Crystal record: VWIr2 (Imma)

This crystal was derived from VIr (Cmmm) by replacing 50% of the V by W in an ordered pattern.

The geometry is from r2SCAN (our DFT code, 500 eV cutoff) under symmetry constraints. Values from the hybrid HSE06 (our DFT code), PBEsol (VASP) and the machine-learned potential PET-OMat-S follow a separate relaxation.

Computing times, on virtual CPUs of a shared Intel Xeon server
Method | k-points | One run
r2SCAN (our DFT code) | 9×9×9 | 2.1 min on 2 CPUs
r2SCAN (VASP) | 9×9×9 | not given
PBEsol (VASP) | 9×9×9 | not given
HISS (our DFT code) | 7×7×7 | 3.3 min on 6 CPUs
HSE06 (our DFT code) | 7×7×7 | 94 s on 12 CPUs
PET-OMat-S | n/a | under 1 s on 1 CPU
PBEsol+DMFT (w2dynamics) | 8×8×8 | not given
One run is the wall time to compute the 8-atom cell from scratch, at fixed geometry with those k-points, plus any analysis of its bands, orbitals and charges, which differs between methods. DMFT's k-points and times are for primitive cells, which can have fewer atoms, and one run covers its bands and all the iterations of its loop.

A machine-learned potential finds that this structure, once disturbed, distorts and gains at least 43 meV per atom. HSE06 tends to make a metal's bands too wide and its moments too large, so a GGA is often nearer to measurement. The density of states is a broadened average over interpolated bands, and can be 20% or more from the value at the Fermi level itself.

Property | Method and value
Formation energy (eV/atom) | r2SCAN gives −0.364, HSE06 gives −0.430, PBEsol gives −0.336, PET-OMat-S gives −0.329
Volume per atom (Å³) | r2SCAN gives 14.36, HSE06 gives 14.20, PBEsol gives 14.21, PET-OMat-S gives 14.65
Density of states within 0.4 eV of E_F (states/eV per atom) | r2SCAN gives 0.62, HSE06 gives 0.41, PBEsol gives 0.71

It has no band gap in r2SCAN, and the states at the Fermi level are mainly V d and Ir d. It has none in HISS or HSE06 either. Dynamical mean-field theory (PBEsol+DMFT in w2dynamics; U = 4.9 eV and J = 0.64 eV on V d) describes the paramagnet at 600 K. Such results depend on U and J. The paramagnet is a Fermi liquid. It has a mass enhancement of 1.1 and no large unscreened d moment.

At 0 K, PET-OMat-S finds it unstable against strain.

{"space_group": "Imma (No. 74)", "abc_angstrom": [5.564, 6.762, 6.108], "angles": [90, 90, 90], "sites": [["W", "4e", 0, 0.75, 0.0578], ["V", "4e", 0, 0.25, 0.5365], ["Ir", "8g", 0.25, 0.0423, 0.25]]}